Tetragonal HfFeSi from first principles

This crystal was modelled from ScFeSi (Pnma) by replacing Sc by Lu, then relaxing it anew from a structure of space group P4/nmm, then replacing Lu by Hf.

How was it computed?
Our DFT code relaxed the cell in r2SCAN, with our DFT code's soft PAW datasets, plane waves to 500 eV, Gaussian smearing of 0.1 eV. A copy was also relaxed with the hybrid HSE06 (our DFT code) and PBEsol (our DFT code).

Computing times, on virtual CPUs of a shared AMD EPYC server
Method | k-points | One run
r2SCAN (our DFT code) | 10×10×6 | 53 s on 1 CPU
r2SCAN (VASP) | 10×10×6 | not given
PBEsol (our DFT code) | 10×10×6 | 36 s on 1 CPU
r2SCAN+rVV10 (VASP) | 10×10×6 | not given
HSE06 (our DFT code) | 8×8×5 | 45 s on 4 CPUs
HISS (our DFT code) | 8×8×5 | 43 s on 4 CPUs
One run is the wall time to compute the 6-atom cell from scratch, at fixed geometry with those k-points, plus any analysis of its bands, orbitals and charges, which differs between methods.

The properties listed below are for a state with no moment on Fe. HSE06 tends to make a metal's bands too wide and its moments too large, so a GGA is often nearer to measurement. The density of states is a broadened average over interpolated bands, and can be 20% or more from the value at the Fermi level itself.

Where are the atoms?
The crystal is tetragonal (P4/nmm). Its primitive cell in JSON:
{"lattice_angstrom": [[3.8191, 0.0, 0.0], [0.0, 3.8191, 0.0], [0.0, 0.0, 6.1192]], "species": ["Si", "Si", "Hf", "Hf", "Fe", "Fe"], "fractional": [[0.5, 0.0, 0.7886], [0.0, 0.5, 0.2114], [0.5, 0.0, 0.3108], [0.0, 0.5, 0.6892], [0.0, 0.0, 0.0], [0.5, 0.5, 0.0]]}

What does the calculation predict?
Property | r2SCAN | HSE06 | PBEsol
Formation energy (eV/atom) | −0.565 | −0.359 | −0.781
Volume per atom (Å³) | 14.88 | 14.95 | 14.57
Bulk modulus (GPa) | 159 | 158 | 172
Density of states at E_F (states/eV per atom) | 0.52 | 0.32 | 0.63

It has no band gap in r2SCAN, and the states at the Fermi level are mainly Fe d and Hf d. It has none in HSE06 or HISS either. GAM in the program VASP disagrees on the density of states at E_F, giving 0.98 states/eV per atom.

What has been measured?
A sample of this composition has been made, with a cell that fits Pnma (Stein et al., 2019).

What is known of its stability?
At 0 K, PBEsol finds no imaginary vibration at the zone centre.